In2AlGaSe4 (Cm)

In2AlGaSe4 was derived from InAlSe2 (Cm) by replacing 50% of the Al by Ga in an ordered pattern.

We optimised the atoms and lattice with plane-wave HSE06 in our DFT code, keeping the symmetry. For comparison we relaxed it with r2SCAN (our DFT code) and the machine-learned potential PET-OMAD-S+D3(BJ).

Computing times, on virtual CPUs of a shared AMD EPYC server
Method | k-points | One run
HSE06 (our DFT code) | 5×5×5 | 1.7 min on 4 CPUs
HSE06 (VASP) | 3×3×3 | not given
r2SCAN (our DFT code) | 5×5×5 | 1.9 min on 1 CPU
rSCAN (GPAW) | 5×5×5 | not given
PET-OMAD-S+D3(BJ) | n/a | under 1 s on 1 CPU
One run is the wall time to compute the 8-atom cell from scratch, at fixed geometry with those k-points, plus any analysis of its bands, orbitals and charges, which differs between methods. Semilocal runs correct the energies, forces and stresses of HSE06 (VASP) for a coarse k-mesh, and a single run's time leaves them out.

A review of the runs doubts the band gap and harmonic-mean hole mass from PBEsol (CP2K), as the k-points may have missed a band edge, or a crossing of bands.

The crystal is monoclinic (Cm). Its primitive cell in fractional coordinates:
a, b, c = 7.115, 7.115, 6.396 Å; α, β, γ = 102.62°, 102.62°, 126.85°
Ga 0.6915 0.6915 0.4251
Al 0.4201 0.4201 0.6995
Se 0.7718 0.7718 0.0979
Se 0.0945 0.0945 0.7803
Se 0.6254 0.3374 0.4925
Se 0.3374 0.6254 0.4925
In 0.8101 0.198 0.0033
In 0.198 0.8101 0.0033

Al has 4 Se at 2.37 to 2.44 Å; Ga has 4 Se at 2.38 to 2.46 Å.

Property | Method and value
Band gap (eV) | HSE06 gives 1.28, r2SCAN gives 0.95
Formation energy (eV/atom) | HSE06 gives −0.670, r2SCAN gives −0.686, PET-OMAD-S+D3(BJ) gives −0.502
Volume per atom (Å³) | HSE06 gives 28.27, r2SCAN gives 27.56, PET-OMAD-S+D3(BJ) gives 23.72
Bulk modulus (GPa) | PET-OMAD-S+D3(BJ) gives 31
Harmonic-mean electron mass (m_e) | r2SCAN gives 0.269
Harmonic-mean hole mass (m_e) | r2SCAN gives 0.42

In HSE06 the gap is indirect. Local-orbital PBEsol in the program CP2K disagrees on the band gap, giving 0.36 eV. PBEsol in our DFT code disagrees on the band gap, giving 0.36 eV.

At 0 K, PBEsol in our DFT code finds no imaginary vibration at the zone centre.